Relaxed structures: RbCuCl3

One point defect at a time was put into RbCuCl3: Cl vacancy (site 2 of 3); Cl interstitial; H interstitial. The perfect cell has 40 atoms. Its lattice was held, and the atoms relaxed.

RbCuCl3 (C2/c), spin-polarized, relaxed in PBEsol:
{"group": "C2/c", "cell": {"a": 11.96, "b": 6.844, "c": 12.275, "beta": 91.48}, "sites": [["Cl", "8f", 0.0724, 0.1899, 0.1404], ["Cl", "8f", 0.0853, 0.2828, 0.6478], ["Cl", "8f", 0.1632, 0.0222, 0.9112], ["Cu", "4a", 0, 0, 0], ["Cu", "4e", 0, 0.0522, 0.75], ["Rb", "8f", 0.167, 0.4752, 0.3733]]}

A neutral Cl interstitial in RbCuCl3 (C2/c), 40-atom cell, spin-polarized, relaxed in PBEsol:
41
Lattice="0 -6.8444 0 -5.9797 3.4222 0.0445 0.4511 0 -24.5461" pbc="T T T"
Cu 0.237 -0.139 -24.379
Cl -1.703 0.053 -23.208
Rb -1.759 -3.363 -22.835
Cl -4.697 -1.606 -22.654
Cl -4.87 1.963 -22.661
Cu 0.27 -6.595 -21.385
Cl -0.726 -4.974 -20.133
Cl -0.593 -1.396 -19.986
Rb -3.683 0.097 -19.871
Cl -3.71 -3.332 -19.552
Cu 0.316 -6.82 -18.415
Cl -1.634 -0.045 -17.231
Rb -1.674 -3.471 -16.888
Cl -4.76 -1.969 -16.807
Cl -4.622 1.604 -16.651
Cu -5.614 3.231 -15.402
Cl -0.47 -5.331 -14.114
Cl -0.641 -1.755 -14.126
Rb -3.596 0.019 -13.916
Cl -3.606 -3.387 -13.611
Cu -5.564 -3.282 -12.444
Cl -1.552 0.341 -11.317
Rb -1.572 -3.071 -10.985
Cl -4.686 2.174 -10.835
Cl -4.526 -1.361 -10.71
Cu -5.644 -2.907 -9.556
Cl -0.576 -0.942 -8.196
Cl -0.295 -4.693 -8.129
Rb -3.463 0.448 -8.063
Cl -3.773 -3.378 -6.918
Cl 0.026 -3.366 -6.2
Cu -5.833 3.35 -6.093
Cl -1.889 -0.249 -5.256
Rb -2.243 -3.892 -4.109
Cl -5.167 -2.443 -4.129
Cl -5.127 1.215 -3.884
Cu -0.149 -0.542 -2.798
Cl -1.073 -5.667 -1.527
Cl -1.279 -2.042 -1.515
Rb -4.219 -0.354 -1.183
Cl -4.221 -3.742 -0.905

A neutral H interstitial in RbCuCl3 (C2/c), 40-atom cell, spin-polarized, relaxed in PBEsol:
41
Lattice="0 -6.8444 0 -5.9797 3.4222 0.0445 0.4511 0 -24.5461" pbc="T T T"
Cu 0.375 -0.025 -24.491
Cl -1.58 0.115 -23.35
Rb -1.624 -3.286 -22.942
Cl -4.577 -1.505 -22.692
Cl -4.732 2.101 -22.747
Cu -5.581 -3.071 -21.384
Cl -0.622 -4.897 -20.172
Cl -0.448 -1.289 -20.03
Rb -3.563 0.177 -19.887
Cl -3.615 -3.232 -19.463
Cu -5.56 -3.383 -18.307
Cl -1.535 -0.085 -17.204
Rb -1.586 -3.518 -16.82
Cl -4.703 -2.033 -16.633
Cl -4.534 1.557 -16.569
Cu -5.515 3.141 -15.256
Cl -0.541 -1.879 -14.029
Cl -0.328 -5.501 -13.833
Rb -3.483 -0.101 -13.788
Cl -3.451 -3.557 -13.467
Cu -5.343 -3.52 -12.218
Rb -1.417 -3.369 -11.004
Cl -1.23 0.079 -10.938
Cl -4.478 1.745 -10.726
Cl -4.406 -1.604 -10.35
Cu -5.476 -3.356 -9.354
Cl -1.053 -1.233 -7.891
H -1.255 -3.041 -7.707
Cl -1.165 -4.421 -7.621
Rb -3.98 0.235 -7.608
Cl -4.376 -3.163 -7.345
Cu -0.111 -0.184 -5.928
Cl -2.133 -0.17 -4.918
Cl -5.134 1.484 -4.391
Rb -2.158 -3.646 -4.28
Cl -5.18 -2.115 -4.313
Cu -0.081 -0.345 -3.015
Cl -1.061 -1.945 -1.724
Cl -0.949 -5.536 -1.618
Rb -4.049 -0.204 -1.453
Cl -4.103 -3.613 -1.067

A neutral H interstitial in RbCuCl3 (C2/c), 40-atom cell, spin-polarized, relaxed in r2SCAN:
41
Lattice="0 -6.9399 0 -6.0539 3.4699 0.0525 0.4884 0 -24.7149" pbc="T T T"
Cu 0.423 -0.016 -24.655
Cl -1.545 0.115 -23.502
Rb -1.596 -3.328 -23.09
Cl -4.743 2.123 -22.898
Cl -4.605 -1.548 -22.838
Cu -5.619 -3.129 -21.524
Cl -0.589 -4.995 -20.299
Cl -0.437 -1.323 -20.179
Rb -3.59 0.173 -20.021
Cl -3.649 -3.296 -19.592
Cu -5.613 -3.437 -18.433
Cl -1.525 -0.092 -17.327
Rb -1.589 -3.58 -16.914
Cl -4.743 -2.063 -16.746
Cl -4.59 1.592 -16.677
Cu -5.581 3.193 -15.36
Cl -0.538 -1.881 -14.125
Cl -0.343 -5.566 -13.944
Rb -3.529 -0.098 -13.847
Cl -3.51 -3.591 -13.565
Cu -5.407 -3.556 -12.297
Rb -1.426 -3.409 -11.097
Cl -1.241 0.081 -11.022
Cl -4.524 1.782 -10.804
Cl -4.472 -1.651 -10.418
Cu -5.563 -3.394 -9.386
Cl -1.025 -1.27 -7.959
H -1.27 -3.169 -7.767
Cl -1.169 -4.511 -7.685
Rb -4.006 0.227 -7.669
Cl -4.393 -3.213 -7.379
Cu -0.088 -0.171 -5.974
Cl -2.125 -0.161 -4.959
Cl -5.183 1.522 -4.4
Rb -2.173 -3.686 -4.288
Cl -5.224 -2.134 -4.321
Cu -0.069 -0.33 -3.028
Cl -1.059 -1.936 -1.723
Cl -0.954 -5.589 -1.617
Rb -4.091 -0.189 -1.472
Cl -4.152 -3.642 -1.066
